Relaxed structures: PbI2

In PbI2, a fraction x of the Pb atoms was replaced by Ca. Every composition used one cell of 12 atoms with 4 of these sites, and the atoms and the lattice relaxed.

CaPbI4 (P2/m), relaxed in PBE+D3(BJ):
{"group": "P2/m", "cell": {"a": 6.919, "b": 4.489, "c": 7.864, "beta": 90.46}, "sites": [["Ca", "1f", 0, 0.5, 0.5], ["I", "2m", 0.2588, 0, 0.3434], ["I", "2n", 0.2671, 0.5, 0.8228], ["Pb", "1a", 0, 0, 0]]}

Ca3PbI8 (P-3m1), relaxed in PBE+D3(BJ):
{"group": "P-3m1", "cell": {"a": 8.956, "c": 6.918}, "sites": [["Ca", "3e", 0, 0.5, 0], ["I", "2d", "1/3", "2/3", 0.7453], ["I", "6i", 0.1717, 0.3433, 0.2617], ["Pb", "1a", 0, 0, 0]]}

CaI2 (P-3m1), relaxed in PBE+D3(BJ):
{"group": "P-3m1", "cell": {"a": 4.434, "c": 6.924}, "sites": [["Ca", "1a", 0, 0, 0], ["I", "2d", "1/3", "2/3", 0.7427]]}
